Relaxed structures: Sr2LaTaO6

One point defect at a time was put into Sr2LaTaO6: Sr vacancy; La vacancy. The perfect cell has 40 atoms. Its lattice was held, and the atoms relaxed.

Sr2LaTaO6 (P21/c), relaxed in HSE06:
{"group": "P2_1/c", "cell": {"a": 5.881, "b": 6.058, "c": 10.244, "beta": 124.7}, "sites": [["La", "2a", 0, 0, 0], ["O", "4e", 0.1756, 0.0414, 0.275], ["O", "4e", 0.2739, 0.683, 0.0474], ["O", "4e", 0.3819, 0.229, 0.0598], ["Sr", "4e", 0.2601, 0.0455, 0.7473], ["Ta", "2d", 0.5, 0, 0.5]]}

Sr2LaTaO6 (P21/c), relaxed in PBEsol:
{"group": "P2_1/c", "cell": {"a": 5.85, "b": 6.038, "c": 10.188, "beta": 124.69}, "sites": [["La", "2a", 0, 0, 0], ["O", "4e", 0.1719, 0.0428, 0.2743], ["O", "4e", 0.274, 0.6833, 0.0491], ["O", "4e", 0.3837, 0.2275, 0.0617], ["Sr", "4e", 0.2611, 0.0476, 0.7473], ["Ta", "2d", 0.5, 0, 0.5]]}

A neutral Sr vacancy in Sr2LaTaO6 (P21/c), 40-atom cell, spin-polarized, relaxed in HSE06:
39
Lattice="5.8808 6.0582 0.0002 -5.8808 6.0582 -0.0002 -5.8323 0 8.4211" pbc="T T T"
Ta 2.95 3.067 0.041
O -1.149 10.076 0.01
O 1.445 1.845 0.071
O -3.938 4.713 0.073
O 1.99 4.748 0.149
O 1.29 7.837 0.073
La -0.134 5.711 0.672
O -2.89 2.8 1.869
Sr -3.442 6.466 1.895
Sr 3.277 6.312 2.05
O -2.615 8.918 1.995
Sr -0.004 9.327 2.135
O -5.973 5.858 2.279
O 0.898 6.918 2.639
O -1.384 5.41 2.852
O 1.352 5.005 3.552
La -2.397 3.546 4.06
O -4.613 4.334 4.196
O -4.205 7.079 4.176
La -3.12 9.193 4.2
Ta -5.841 6.012 4.25
Ta -0.136 6.223 4.264
O -7.113 7.527 4.398
O -1.06 7.877 4.424
O -7.397 4.782 4.481
O -1.015 4.996 5.499
O 0.996 6.727 5.773
Sr -5.548 3.148 6.18
O -5.698 6.014 6.263
Sr -8.432 6.173 6.405
O -2.879 3.014 6.485
Sr -3.276 6.187 6.501
O -3.629 8.762 6.572
Sr -6.119 8.584 6.661
O -7.181 4.044 7.89
La 0.05 6.01 7.926
O -1.84 7.348 8.17
Ta -8.712 3.044 8.397
O -7.534 7.316 8.391

A neutral Sr vacancy in Sr2LaTaO6 (P21/c), 40-atom cell, spin-polarized, relaxed in PBEsol:
39
Lattice="5.8502 6.0378 0.0012 -5.8502 6.0378 -0.0012 -5.8006 0 8.3755" pbc="T T T"
Ta 2.917 3.061 0.024
O -1.14 10.039 0.007
O 1.403 1.853 0.095
O -3.962 4.7 0.103
O 1.251 7.808 0.119
O 1.991 4.765 0.17
La -0.126 5.725 0.62
O -2.888 2.782 1.881
Sr -3.415 6.433 1.882
Sr 3.241 6.293 2.001
O -2.576 8.875 1.988
Sr 0.036 9.28 2.093
O -5.959 5.839 2.268
O 0.907 6.876 2.581
O -1.36 5.372 2.837
O 1.436 5.027 3.602
La -2.376 3.527 4.047
O -4.569 4.316 4.164
Ta -5.808 5.982 4.225
Ta -0.114 6.194 4.235
O -4.163 7.043 4.162
La -3.096 9.16 4.169
O -7.102 7.475 4.402
O -1.036 7.858 4.362
O -7.302 4.706 4.535
O -0.984 4.967 5.489
O 0.99 6.746 5.763
Sr -5.564 3.149 6.122
O -5.655 6.003 6.274
O -2.892 3.046 6.433
Sr -8.397 6.103 6.354
Sr -3.253 6.166 6.459
O -3.596 8.766 6.48
Sr -6.068 8.547 6.638
O -7.186 4.051 7.824
La 0.044 5.994 7.868
O -1.84 7.326 8.121
O -7.534 7.297 8.317
Ta -8.711 3.02 8.352

A neutral Sr vacancy in Sr2LaTaO6 (P21/c), 40-atom cell, spin-polarized, relaxed in r2SCAN:
39
Lattice="5.8893 6.0691 -0.0001 -5.8893 6.0691 0.0001 -5.8412 0 8.428" pbc="T T T"
Ta 2.948 3.081 0.036
O -1.154 10.1 0.009
O 1.432 1.867 0.078
O -3.96 4.716 0.097
O 1.286 7.855 0.087
O 2.005 4.775 0.158
La -0.128 5.733 0.662
O -2.888 2.793 1.874
Sr -3.442 6.475 1.9
Sr 3.271 6.312 2.041
O -2.607 8.937 1.997
Sr 0.011 9.341 2.118
O -5.99 5.873 2.282
O 0.892 6.963 2.64
O -1.383 5.417 2.859
O 1.377 5.029 3.541
La -2.4 3.54 4.066
O -4.612 4.343 4.19
O -4.213 7.088 4.184
La -3.136 9.215 4.198
Ta -5.85 6.015 4.253
Ta -0.128 6.231 4.269
O -7.143 7.515 4.416
O -1.083 7.869 4.448
O -7.38 4.755 4.508
O -0.981 4.984 5.512
O 1.014 6.752 5.77
Sr -5.58 3.156 6.182
O -5.699 6.022 6.282
Sr -8.439 6.154 6.411
O -2.894 3.042 6.489
Sr -3.268 6.193 6.49
O -3.633 8.793 6.561
Sr -6.127 8.599 6.666
O -7.217 4.069 7.883
La 0.051 6.023 7.927
O -1.842 7.371 8.163
Ta -8.737 3.044 8.408
O -7.56 7.335 8.392
